Relaxed structures: HfMoGe2

In HfMoGe2, every Mo atom was replaced by V or Nb. Each began in the structure of HfMoGe2, and the atoms and the lattice relaxed within its symmetry.

HfMoGe2 (Imm2), relaxed in PBEsol (our DFT code):
{"group": "Imm2", "cell": {"a": 3.369, "b": 3.431, "c": 12.302}, "sites": [["Ge", "2a", 0, 0, 0.0988], ["Ge", "2b", 0, 0.5, 0.3246], ["Hf", "2a", 0, 0, 0.4939], ["Mo", "2b", 0, 0.5, 0.7479]]}

HfMoGe2 (Imm2), relaxed in LDA (GPAW):
{"group": "Imm2", "cell": {"a": 3.329, "b": 3.425, "c": 12.182}, "sites": [["Ge", "2a", 0, 0, 0.0983], ["Ge", "2b", 0, 0.5, 0.3246], ["Hf", "2a", 0, 0, 0.4937], ["Mo", "2b", 0, 0.5, 0.7486]]}

HfMoGe2 (Imm2), relaxed in r2SCAN+SOC (our DFT code):
{"group": "Imm2", "cell": {"a": 3.39, "b": 3.441, "c": 12.439}, "sites": [["Ge", "2a", 0, 0, 0.0995], ["Ge", "2b", 0, 0.5, 0.325], ["Hf", "2a", 0, 0, 0.4934], ["Mo", "2b", 0, 0.5, 0.7473]]}

HfMoGe2 (Imm2), relaxed in MS-PBEl (VASP):
{"group": "Imm2", "cell": {"a": 3.384, "b": 3.424, "c": 12.357}, "sites": [["Ge", "2a", 0, 0, 0.0993], ["Ge", "2b", 0, 0.5, 0.3247], ["Hf", "2a", 0, 0, 0.494], ["Mo", "2b", 0, 0.5, 0.7473]]}

HfMoGe2 (Imm2), relaxed in HSE03 (our DFT code):
{"group": "Imm2", "cell": {"a": 3.402, "b": 3.416, "c": 12.451}, "sites": [["Ge", "2a", 0, 0, 0.1015], ["Ge", "2b", 0, 0.5, 0.3234], ["Hf", "2a", 0, 0, 0.4936], ["Mo", "2b", 0, 0.5, 0.7467]]}

HfMoGe2 (Imm2), relaxed in HSE06 (our DFT code):
{"group": "Imm2", "cell": {"a": 3.404, "b": 3.407, "c": 12.44}, "sites": [["Ge", "2a", 0, 0, 0.8982], ["Ge", "2b", 0, 0.5, 0.1767], ["Hf", "2a", 0, 0, 0.5062], ["Mo", "2b", 0, 0.5, 0.7537]]}

HfVGe2 (Imm2), relaxed in PBEsol (our DFT code):
{"group": "Imm2", "cell": {"a": 3.111, "b": 3.595, "c": 12.451}, "sites": [["Ge", "2a", 0, 0, 0.8934], ["Ge", "2b", 0, 0.5, 0.1833], ["Hf", "2a", 0, 0, 0.502], ["V", "2b", 0, 0.5, 0.756]]}

HfVGe2 (Imm2), relaxed in LDA (GPAW):
{"group": "Imm2", "cell": {"a": 3.147, "b": 3.486, "c": 12.374}, "sites": [["Ge", "2a", 0, 0, 0.8936], ["Ge", "2b", 0, 0.5, 0.1824], ["Hf", "2a", 0, 0, 0.5045], ["V", "2b", 0, 0.5, 0.7544]]}

HfVGe2 (Imm2), relaxed in r2SCAN+SOC (our DFT code):
{"group": "Imm2", "cell": {"a": 3.091, "b": 3.67, "c": 12.533}, "sites": [["Ge", "2a", 0, 0, 0.8938], ["Ge", "2b", 0, 0.5, 0.1835], ["Hf", "2a", 0, 0, 0.5001], ["V", "2b", 0, 0.5, 0.7574]]}

HfVGe2 (Imm2), relaxed in HSE03 (our DFT code) (doubtful: it relaxed to a cell whose proportions differ from the given one's by over 8%):
{"group": "Imm2", "cell": {"a": 3.302, "b": 3.463, "c": 12.393}, "sites": [["Ge", "2a", 0, 0, 0.8927], ["Ge", "2b", 0, 0.5, 0.1863], ["Hf", "2a", 0, 0, 0.5116], ["V", "2b", 0, 0.5, 0.7442]]}

HfVGe2 (Imm2), relaxed in HSE06 (our DFT code) (doubtful: it relaxed to a cell whose proportions differ from the given one's by over 8%):
{"group": "Imm2", "cell": {"a": 3.301, "b": 3.461, "c": 12.381}, "sites": [["Ge", "2a", 0, 0, 0.8928], ["Ge", "2b", 0, 0.5, 0.1866], ["Hf", "2a", 0, 0, 0.5121], ["V", "2b", 0, 0.5, 0.7433]]}

HfNbGe2 (Imm2), relaxed in PBEsol (our DFT code):
{"group": "Imm2", "cell": {"a": 3.05, "b": 3.809, "c": 12.979}, "sites": [["Ge", "2a", 0, 0, 0.902], ["Ge", "2b", 0, 0.5, 0.1725], ["Hf", "2a", 0, 0, 0.4972], ["Nb", "2b", 0, 0.5, 0.7631]]}

HfNbGe2 (Imm2), relaxed in LDA (GPAW):
{"group": "Imm2", "cell": {"a": 3.047, "b": 3.737, "c": 12.904}, "sites": [["Ge", "2a", 0, 0, 0.9018], ["Ge", "2b", 0, 0.5, 0.172], ["Hf", "2a", 0, 0, 0.4985], ["Nb", "2b", 0, 0.5, 0.7625]]}

HfNbGe2 (Imm2), relaxed in r2SCAN+SOC (our DFT code):
{"group": "Imm2", "cell": {"a": 3.044, "b": 3.866, "c": 13.109}, "sites": [["Ge", "2a", 0, 0, 0.9028], ["Ge", "2b", 0, 0.5, 0.1723], ["Hf", "2a", 0, 0, 0.4954], ["Nb", "2b", 0, 0.5, 0.7644]]}

HfNbGe2 (Imm2), relaxed in MS-PBEl (VASP):
{"group": "Imm2", "cell": {"a": 3.027, "b": 3.866, "c": 13.045}, "sites": [["Ge", "2a", 0, 0, 0.902], ["Ge", "2b", 0, 0.5, 0.173], ["Hf", "2a", 0, 0, 0.4957], ["Nb", "2b", 0, 0.5, 0.7642]]}

HfNbGe2 (Imm2), relaxed in HSE03 (our DFT code):
{"group": "Imm2", "cell": {"a": 3.046, "b": 3.868, "c": 13.087}, "sites": [["Ge", "2a", 0, 0, 0.9015], ["Ge", "2b", 0, 0.5, 0.1734], ["Hf", "2a", 0, 0, 0.4955], ["Nb", "2b", 0, 0.5, 0.7643]]}

HfNbGe2 (Imm2), relaxed in HSE06 (our DFT code):
{"group": "Imm2", "cell": {"a": 3.04, "b": 3.873, "c": 13.071}, "sites": [["Ge", "2a", 0, 0, 0.9017], ["Ge", "2b", 0, 0.5, 0.1735], ["Hf", "2a", 0, 0, 0.4951], ["Nb", "2b", 0, 0.5, 0.7645]]}

HfNbGe2 (Imm2), held on the lattice of HfMoGe2, relaxed in r2SCAN (our DFT code):
{"group": "Imm2", "cell": {"a": 3.392, "b": 3.439, "c": 12.452}, "sites": [["Ge", "2a", 0, 0, 0.0942], ["Ge", "2b", 0, 0.5, 0.3305], ["Hf", "2a", 0, 0, 0.4928], ["Nb", "2b", 0, 0.5, 0.7478]]}

HfNbGe2 (Imm2), held on the lattice of HfMoGe2, relaxed in PBEsol (our DFT code):
{"group": "Imm2", "cell": {"a": 3.369, "b": 3.431, "c": 12.302}, "sites": [["Ge", "2a", 0, 0, 0.0938], ["Ge", "2b", 0, 0.5, 0.33], ["Hf", "2a", 0, 0, 0.4932], ["Nb", "2b", 0, 0.5, 0.7483]]}

HfNbGe2 (Imm2), held on the lattice of HfMoGe2, relaxed in LDA (GPAW):
{"group": "Imm2", "cell": {"a": 3.329, "b": 3.425, "c": 12.182}, "sites": [["Ge", "2a", 0, 0, 0.0933], ["Ge", "2b", 0, 0.5, 0.3299], ["Hf", "2a", 0, 0, 0.4933], ["Nb", "2b", 0, 0.5, 0.7488]]}

HfNbGe2 (Imm2), held on the lattice of HfMoGe2, relaxed in r2SCAN+SOC (our DFT code):
{"group": "Imm2", "cell": {"a": 3.39, "b": 3.439, "c": 12.445}, "sites": [["Ge", "2a", 0, 0, 0.0939], ["Ge", "2b", 0, 0.5, 0.3307], ["Hf", "2a", 0, 0, 0.4929], ["Nb", "2b", 0, 0.5, 0.7476]]}

HfNbGe2 (Imm2), held on the lattice of HfMoGe2, relaxed in MS-PBEl (VASP):
{"group": "Imm2", "cell": {"a": 3.391, "b": 3.422, "c": 12.343}, "sites": [["Ge", "2a", 0, 0, 0.0934], ["Ge", "2b", 0, 0.5, 0.3304], ["Hf", "2a", 0, 0, 0.4934], ["Nb", "2b", 0, 0.5, 0.7481]]}

HfNbGe2 (Imm2), held on the lattice of HfMoGe2, relaxed in HSE03 (our DFT code):
{"group": "Imm2", "cell": {"a": 3.402, "b": 3.415, "c": 12.452}, "sites": [["Ge", "2a", 0, 0, 0.0959], ["Ge", "2b", 0, 0.5, 0.3292], ["Hf", "2a", 0, 0, 0.4922], ["Nb", "2b", 0, 0.5, 0.7479]]}

HfNbGe2 (Imm2), held on the lattice of HfMoGe2, relaxed in HSE06 (our DFT code):
{"group": "Imm2", "cell": {"a": 3.403, "b": 3.408, "c": 12.44}, "sites": [["Ge", "2a", 0, 0, 0.9038], ["Ge", "2b", 0, 0.5, 0.1709], ["Hf", "2a", 0, 0, 0.5078], ["Nb", "2b", 0, 0.5, 0.7523]]}
